Relaxed structures: BaMgGe

Films of BaMgGe with (110) faces were cut to different thicknesses. Each has the bulk's composition, and bare surfaces. Indices refer to the conventional cell of the ordered crystal (P213). The in-plane lattice was held at the bulk's, and all atoms relaxed.

BaMgGe (P213), relaxed in r2SCAN+D3(BJ)-ATM:
{"group": "P2_13", "cell": {"a": 7.225}, "sites": [["Ba", "4a", 0.0867, 0.0867, 0.0867], ["Ge", "4a", 0.1906, 0.3094, 0.6906], ["Mg", "4a", 0.1014, 0.6014, 0.8986]]}

The (110) surface of BaMgGe (P213), 5.1 Å film, relaxed in HSE06:
12
Lattice="7.2764 0 0 0 10.2904 0 0 0 17.2669" pbc="T T F"
Ba 3.533 2.573 6.814
Ba 3.533 7.718 6.814
Ge 1.659 0 7.644
Ge 1.659 5.145 7.644
Mg 0.266 2.573 8.045
Mg 0.266 7.718 8.045
Mg 3.904 0 9.222
Mg 3.904 5.145 9.222
Ge 5.297 2.573 9.623
Ge 5.297 7.718 9.623
Ba 7.171 0 10.453
Ba 7.171 5.145 10.453

The (110) surface of BaMgGe (P213), 5.1 Å film, relaxed in PBEsol:
12
Lattice="7.1919 0 0 0 10.1708 0 0 0 17.2669" pbc="T T F"
Ba 3.502 2.543 6.842
Ba 3.502 7.628 6.842
Ge 1.633 0 7.629
Ge 1.633 5.085 7.629
Mg 0.258 2.543 8.036
Mg 0.258 7.628 8.036
Mg 3.854 0 9.231
Mg 3.854 5.085 9.231
Ge 5.229 2.543 9.638
Ge 5.229 7.628 9.638
Ba 7.098 0 10.425
Ba 7.098 5.085 10.425

The (110) surface of BaMgGe (P213), 5.1 Å film, relaxed in r2SCAN:
12
Lattice="7.2665 0 0 0 10.2764 0 0 0 17.2669" pbc="T T F"
Ba 3.529 2.569 6.789
Ba 3.529 7.707 6.789
Ge 1.654 0 7.661
Ge 1.654 5.138 7.661
Mg 0.266 2.569 8.048
Mg 0.266 7.707 8.048
Mg 3.9 0 9.219
Mg 3.9 5.138 9.219
Ge 5.288 2.569 9.606
Ge 5.288 7.707 9.606
Ba 7.162 0 10.478
Ba 7.162 5.138 10.478

The (110) surface of BaMgGe (P213), 10.2 Å film, relaxed in HSE06:
24
Lattice="7.2764 0 0 0 10.2904 0 0 0 22.3524" pbc="T T F"
Ba 3.071 7.977 6.63
Ba 4.191 3.206 7.176
Ge 2.299 0.645 7.524
Ge 1.594 5.145 7.593
Mg 6.726 6.492 7.805
Mg 0.681 2.643 8.232
Mg 4.422 0.051 8.93
Ge 5 7.687 9.286
Mg 2.814 6.109 9.82
Ge 5.882 2.119 9.933
Ba 0.518 9.558 9.899
Ba 6.46 5.155 11.097
Ba 2.822 2.562 11.256
Ge 2.244 5.599 12.42
Mg 6.452 1.609 12.533
Ba 4.157 8.45 12.453
Ge 1.362 0.031 13.066
Mg 0.784 7.666 13.422
Mg 4.319 5.075 14.121
Mg 3.087 1.226 14.548
Ge 5.233 2.572 14.759
Ge 5.937 7.072 14.829
Ba 0.553 4.512 15.176
Ba 6.71 10.031 15.723

The (110) surface of BaMgGe (P213), 10.2 Å film, relaxed in PBEsol:
24
Lattice="7.1919 0 0 0 10.1708 0 0 0 22.3524" pbc="T T F"
Ba 3.067 7.864 6.688
Ba 4.164 3.166 7.206
Ge 2.268 0.631 7.533
Ge 1.613 5.083 7.608
Mg 6.63 6.379 7.823
Mg 0.663 2.626 8.245
Mg 4.36 0.047 8.978
Ge 4.947 7.596 9.344
Mg 2.766 6.036 9.845
Ge 5.798 2.119 9.933
Ba 0.517 9.435 9.898
Ba 6.358 5.097 11.124
Ba 2.762 2.531 11.229
Ge 2.202 5.509 12.419
Mg 6.362 1.592 12.507
Ba 4.113 8.364 12.455
Ge 1.351 0.032 13.009
Mg 0.764 7.581 13.374
Mg 4.259 5.002 14.108
Mg 3.034 1.249 14.529
Ge 5.209 2.546 14.744
Ge 5.864 6.997 14.82
Ba 0.568 4.462 15.146
Ba 6.663 9.935 15.664

The (110) surface of BaMgGe (P213), 10.2 Å film, relaxed in r2SCAN:
24
Lattice="7.2665 0 0 0 10.2764 0 0 0 22.3524" pbc="T T F"
Ba 3.042 7.97 6.617
Ba 4.19 3.235 7.176
Ge 2.315 0.666 7.543
Ge 1.567 5.143 7.652
Mg 6.685 6.481 7.784
Mg 0.673 2.63 8.235
Mg 4.443 0.053 8.914
Ge 4.981 7.68 9.272
Mg 2.811 6.121 9.833
Ge 5.888 2.097 9.935
Ba 0.545 9.516 9.901
Ba 6.461 5.147 11.089
Ba 2.828 2.56 11.264
Ge 2.254 5.611 12.417
Mg 6.444 1.586 12.519
Ba 4.178 8.468 12.452
Ge 1.348 0.027 13.08
Mg 0.809 7.655 13.439
Mg 4.306 5.077 14.117
Mg 3.052 1.227 14.568
Ge 5.2 2.565 14.7
Ge 5.949 7.042 14.809
Ba 0.557 4.472 15.177
Ba 6.676 10.014 15.736

The (110) surface of BaMgGe (P213), 15.3 Å film, relaxed in HSE06:
36
Lattice="7.2764 0 0 0 10.2904 0 0 0 27.438" pbc="T T F"
Ba 3.104 7.942 6.602
Ba 4.207 3.209 7.185
Ge 2.32 0.624 7.42
Ge 1.59 5.149 7.638
Mg 6.741 6.537 7.758
Mg 0.746 2.613 8.26
Mg 4.415 0.047 8.883
Ge 5.024 7.684 9.291
Mg 2.84 6.137 9.827
Ba 0.556 9.56 9.831
Ge 5.888 2.083 9.877
Ba 6.533 5.092 10.976
Ba 2.967 2.54 11.525
Mg 6.5 1.537 12.443
Ge 2.209 5.728 12.436
Ba 4.186 8.575 12.403
Ge 1.363 10.282 13.033
Mg 0.659 7.731 13.406
Mg 4.298 5.132 14.032
Ge 5.001 2.581 14.405
Mg 2.862 1.036 14.995
Ba 0.548 4.288 15.035
Ge 5.847 7.135 15.002
Ba 6.605 0.033 15.913
Ba 2.895 7.771 16.462
Ge 2.25 0.49 17.561
Ba 4.194 3.303 17.607
Mg 6.478 6.726 17.611
Ge 1.385 5.179 18.147
Mg 0.777 2.525 18.555
Mg 4.385 10.25 19.178
Mg 3.103 6.326 19.68
Ge 5.228 7.714 19.8
Ge 5.959 1.949 20.018
Ba 0.569 9.654 20.253
Ba 6.742 4.921 20.836

The (110) surface of BaMgGe (P213), 15.3 Å film, relaxed in PBEsol:
36
Lattice="7.1919 0 0 0 10.1708 0 0 0 27.438" pbc="T T F"
Ba 3.108 7.848 6.691
Ba 4.196 3.178 7.241
Ge 2.298 0.627 7.475
Ge 1.623 5.095 7.649
Mg 6.65 6.413 7.815
Mg 0.751 2.62 8.331
Mg 4.358 0.052 8.969
Ge 4.975 7.596 9.374
Ge 5.813 2.092 9.916
Mg 2.789 6.059 9.867
Ba 0.553 9.442 9.859
Ba 6.404 5.045 11.069
Ba 2.917 2.518 11.545
Ba 4.133 8.482 12.421
Mg 6.418 1.515 12.454
Ge 2.166 5.643 12.452
Ge 1.354 10.165 13.022
Mg 0.625 7.643 13.375
Mg 4.221 5.07 14.063
Ge 4.95 2.549 14.416
Mg 2.822 1.027 14.984
Ba 0.537 4.232 15.017
Ge 5.762 7.071 14.986
Ba 6.513 0.025 15.893
Ba 2.808 7.668 16.369
Ge 2.218 0.451 17.522
Ba 4.149 3.272 17.579
Mg 6.385 6.655 17.571
Ge 1.379 5.117 18.064
Mg 0.762 2.491 18.469
Mg 4.347 10.093 19.107
Mg 3.054 6.3 19.623
Ge 5.219 7.618 19.789
Ge 5.894 1.916 19.963
Ba 0.6 9.535 20.197
Ba 6.704 4.866 20.747

The (110) surface of BaMgGe (P213), 15.3 Å film, relaxed in r2SCAN:
36
Lattice="7.2665 0 0 0 10.2764 0 0 0 27.438" pbc="T T F"
Ba 3.069 7.937 6.592
Ba 4.201 3.24 7.183
Ge 2.333 0.648 7.442
Ge 1.558 5.15 7.703
Mg 6.69 6.518 7.738
Mg 0.73 2.604 8.259
Mg 4.434 0.052 8.867
Ge 5.002 7.681 9.277
Mg 2.841 6.148 9.846
Ba 0.576 9.52 9.836
Ge 5.89 2.065 9.884
Ba 6.537 5.088 10.966
Ba 2.956 2.538 11.508
Mg 6.491 1.53 12.445
Ge 2.224 5.737 12.44
Ba 4.203 8.588 12.408
Ge 1.355 10.27 13.047
Mg 0.675 7.722 13.421
Mg 4.309 5.123 14.017
Ge 4.988 2.575 14.391
Mg 2.858 1.039 14.993
Ba 0.569 4.257 15.03
Ge 5.857 7.108 14.998
Ba 6.589 0.031 15.93
Ba 2.904 7.758 16.472
Ge 2.257 0.504 17.554
Ba 4.209 3.325 17.602
Mg 6.474 6.697 17.592
Ge 1.368 5.165 18.161
Mg 0.801 2.517 18.571
Mg 4.363 10.242 19.179
Mg 3.057 6.327 19.7
Ge 5.192 7.695 19.735
Ge 5.966 1.921 19.996
Ba 0.567 9.605 20.255
Ba 6.703 4.908 20.846

The (110) surface of BaMgGe (P213), 15.3 Å film, relaxed in r2SCAN+D3(BJ)-ATM:
36
Lattice="7.2247 0 0 0 10.2173 0 0 0 27.438" pbc="T T F"
Ba 3.063 7.882 6.602
Ba 4.193 3.218 7.193
Ge 2.319 0.636 7.455
Ge 1.556 5.113 7.717
Mg 6.65 6.471 7.764
Mg 0.726 2.585 8.28
Mg 4.414 0.045 8.883
Ge 4.973 7.632 9.303
Ge 5.857 2.051 9.902
Mg 2.819 6.109 9.859
Ba 0.586 9.447 9.854
Ba 6.479 5.058 11.001
Ba 2.925 2.524 11.504
Mg 6.449 1.515 12.45
Ge 2.209 5.706 12.443
Ba 4.186 8.553 12.416
Ge 1.343 10.211 13.055
Mg 0.664 7.676 13.418
Mg 4.277 5.096 14.02
Ge 4.955 2.561 14.383
Mg 2.837 1.039 14.988
Ba 0.573 4.219 15.022
Ge 5.821 7.066 14.995
Ba 6.537 0.031 15.934
Ba 2.866 7.714 16.437
Ge 2.245 0.503 17.536
Ba 4.198 3.325 17.584
Mg 6.431 6.662 17.579
Ge 1.361 5.139 18.135
Mg 0.802 2.509 18.555
Mg 4.338 10.187 19.158
Mg 3.038 6.301 19.674
Ge 5.168 7.658 19.721
Ge 5.932 1.918 19.983
Ba 0.581 9.553 20.245
Ba 6.675 4.889 20.836
